Relaxed structures: Sc2S3

In Sc2S3, every Sc atom was replaced by Al, In or La. Each began in the structure of Sc2S3, and the atoms and the lattice relaxed within its symmetry.

Sc2S3 (C2/m), relaxed in r2SCAN (our DFT code):
{"group": "C2/m", "cell": {"a": 6.402, "b": 11.073, "c": 6.37, "beta": 109.56}, "sites": [["S", "4i", 0.2381, 0.5, 0.2445], ["S", "8j", 0.2487, 0.3379, 0.7594], ["Sc", "2a", 0, 0, 0], ["Sc", "2d", 0, 0.5, 0.5], ["Sc", "4g", 0, 0.3328, 0]]}

Sc2S3 (C2/m), relaxed in r2SCAN+D3(BJ)-ATM+SOC (our DFT code):
{"group": "C2/m", "cell": {"a": 6.369, "b": 11.019, "c": 6.33, "beta": 109.56}, "sites": [["S", "4i", 0.24, 0.5, 0.2458], ["S", "8j", 0.2488, 0.3372, 0.7575], ["Sc", "2a", 0, 0, 0], ["Sc", "2d", 0, 0.5, 0.5], ["Sc", "4g", 0, 0.3327, 0]]}

Sc2S3 (C2/m), relaxed in optB88-vdW (CP2K):
{"group": "C2/m", "cell": {"a": 6.359, "b": 11.004, "c": 6.323, "beta": 109.57}, "sites": [["S", "4i", 0.242, 0.5, 0.2472], ["S", "8j", 0.2488, 0.3366, 0.7559], ["Sc", "2a", 0, 0, 0], ["Sc", "2d", 0, 0.5, 0.5], ["Sc", "4g", 0, 0.333, 0]]}

Al2S3 (C2/m), relaxed in r2SCAN (our DFT code):
{"group": "C2/m", "cell": {"a": 6.028, "b": 10.427, "c": 6.093, "beta": 109.96}, "sites": [["Al", "2a", 0, 0, 0], ["Al", "2d", 0, 0.5, 0.5], ["Al", "4g", 0, 0.3442, 0], ["S", "4i", 0.2381, 0.5, 0.2546], ["S", "8j", 0.2472, 0.3402, 0.7729]]}

Al2S3 (C2/m), relaxed in PBEsol (our DFT code):
{"group": "C2/m", "cell": {"a": 5.991, "b": 10.366, "c": 6.066, "beta": 109.99}, "sites": [["Al", "2a", 0, 0, 0], ["Al", "2d", 0, 0.5, 0.5], ["Al", "4g", 0, 0.3442, 0], ["S", "4i", 0.2419, 0.5, 0.2562], ["S", "8j", 0.247, 0.3391, 0.7706]]}

Al2S3 (C2/m), relaxed in optB88-vdW (CP2K):
{"group": "C2/m", "cell": {"a": 6.052, "b": 10.476, "c": 6.113, "beta": 110.09}, "sites": [["Al", "2a", 0, 0, 0], ["Al", "2d", 0, 0.5, 0.5], ["Al", "4g", 0, 0.3461, 0], ["S", "4i", 0.2397, 0.5, 0.2564], ["S", "8j", 0.2463, 0.3403, 0.773]]}

In2S3 (C2/m), relaxed in r2SCAN (our DFT code):
{"group": "C2/m", "cell": {"a": 6.571, "b": 11.387, "c": 6.594, "beta": 109.8}, "sites": [["In", "2a", 0, 0, 0], ["In", "2d", 0, 0.5, 0.5], ["In", "4g", 0, 0.3418, 0], ["S", "4i", 0.2388, 0.5, 0.2564], ["S", "8j", 0.2477, 0.3396, 0.771]]}

In2S3 (C2/m), relaxed in PBEsol (our DFT code):
{"group": "C2/m", "cell": {"a": 6.527, "b": 11.311, "c": 6.564, "beta": 109.91}, "sites": [["In", "2a", 0, 0, 0], ["In", "2d", 0, 0.5, 0.5], ["In", "4g", 0, 0.3427, 0], ["S", "4i", 0.2422, 0.5, 0.2579], ["S", "8j", 0.2471, 0.339, 0.7699]]}

In2S3 (C2/m), relaxed in optB88-vdW (CP2K):
{"group": "C2/m", "cell": {"a": 6.635, "b": 11.504, "c": 6.652, "beta": 109.97}, "sites": [["In", "2a", 0, 0, 0], ["In", "2d", 0, 0.5, 0.5], ["In", "4g", 0, 0.3436, 0], ["S", "4i", 0.2427, 0.5, 0.2586], ["S", "8j", 0.2468, 0.3389, 0.7693]]}

La2S3 (C2/m), relaxed in r2SCAN (our DFT code):
{"group": "C2/m", "cell": {"a": 7.39, "b": 12.741, "c": 7.156, "beta": 109.52}, "sites": [["La", "2a", 0, 0, 0], ["La", "2d", 0, 0.5, 0.5], ["La", "4g", 0, 0.3287, 0], ["S", "4i", 0.2194, 0.5, 0.2292], ["S", "8j", 0.2479, 0.3433, 0.7696]]}

La2S3 (C2/m), relaxed in PBEsol (our DFT code):
{"group": "C2/m", "cell": {"a": 7.3, "b": 12.581, "c": 7.06, "beta": 109.43}, "sites": [["La", "2a", 0, 0, 0], ["La", "2d", 0, 0.5, 0.5], ["La", "4g", 0, 0.3284, 0], ["S", "4i", 0.2193, 0.5, 0.2284], ["S", "8j", 0.2479, 0.3433, 0.7688]]}

La2S3 (C2/m), relaxed in r2SCAN+D3(BJ)-ATM+SOC (our DFT code):
{"group": "C2/m", "cell": {"a": 7.355, "b": 12.687, "c": 7.104, "beta": 109.5}, "sites": [["La", "2a", 0, 0, 0], ["La", "2d", 0, 0.5, 0.5], ["La", "4g", 0, 0.3284, 0], ["S", "4i", 0.2214, 0.5, 0.2302], ["S", "8j", 0.2481, 0.3425, 0.7674]]}

La2S3 (C2/m), relaxed in optB88-vdW (CP2K):
{"group": "C2/m", "cell": {"a": 7.37, "b": 12.719, "c": 7.12, "beta": 109.53}, "sites": [["La", "2a", 0, 0, 0], ["La", "2d", 0, 0.5, 0.5], ["La", "4g", 0, 0.3286, 0], ["S", "4i", 0.2238, 0.5, 0.2318], ["S", "8j", 0.2482, 0.3418, 0.7656]]}

In2S3 (C2/m), held on the lattice of Sc2S3, relaxed in r2SCAN (our DFT code):
{"group": "C2/m", "cell": {"a": 6.402, "b": 11.073, "c": 6.37, "beta": 109.55}, "sites": [["In", "2a", 0, 0, 0], ["In", "2d", 0, 0.5, 0.5], ["In", "4g", 0, 0.3401, 0], ["S", "4i", 0.2491, 0.5, 0.2596], ["S", "8j", 0.2478, 0.336, 0.7592]]}

In2S3 (C2/m), held on the lattice of Sc2S3, relaxed in PBEsol (our DFT code):
{"group": "C2/m", "cell": {"a": 6.314, "b": 10.926, "c": 6.288, "beta": 109.5}, "sites": [["In", "2a", 0, 0, 0], ["In", "2d", 0, 0.5, 0.5], ["In", "4g", 0, 0.3411, 0], ["S", "4i", 0.2444, 0, 0.7365], ["S", "8j", 0.2476, 0.3342, 0.7548]]}

In2S3 (C2/m), held on the lattice of Sc2S3, relaxed in optB88-vdW (CP2K):
{"group": "C2/m", "cell": {"a": 6.359, "b": 11.004, "c": 6.323, "beta": 109.57}, "sites": [["In", "2a", 0, 0, 0], ["In", "2d", 0, 0.5, 0.5], ["In", "4g", 0, 0.3416, 0], ["S", "4i", 0.2414, 0, 0.7345], ["S", "8j", 0.2473, 0.3332, 0.7519]]}
